Relaxed structures: GaAlNP

In GaAlNP, every P atom was replaced by As or Sb. Each began in the structure of GaAlNP, and the atoms and the lattice relaxed within its symmetry.

GaAlNSb (Pmm2), unstable to distortion according to a learned potential, relaxed in PBEsol (VASP):
{"group": "Pmm2", "cell": {"a": 3.137, "b": 4.053, "c": 5.785}, "sites": [["Al", "1d", 0.5, 0.5, 0.412], ["Ga", "1a", 0, 0, 0.1323], ["N", "1b", 0, 0.5, 0.2385], ["Sb", "1c", 0.5, 0, 0.7173]]}

GaAlNAs (Pmm2), held on the lattice of GaAlNP, relaxed in PBEsol (VASP):
{"group": "Pmm2", "cell": {"a": 3.488, "b": 3.53, "c": 4.895}, "sites": [["Al", "1d", 0.5, 0.5, 0.4314], ["As", "1c", 0.5, 0, 0.7468], ["Ga", "1a", 0, 0, 0.059], ["N", "1b", 0, 0.5, 0.2628]]}
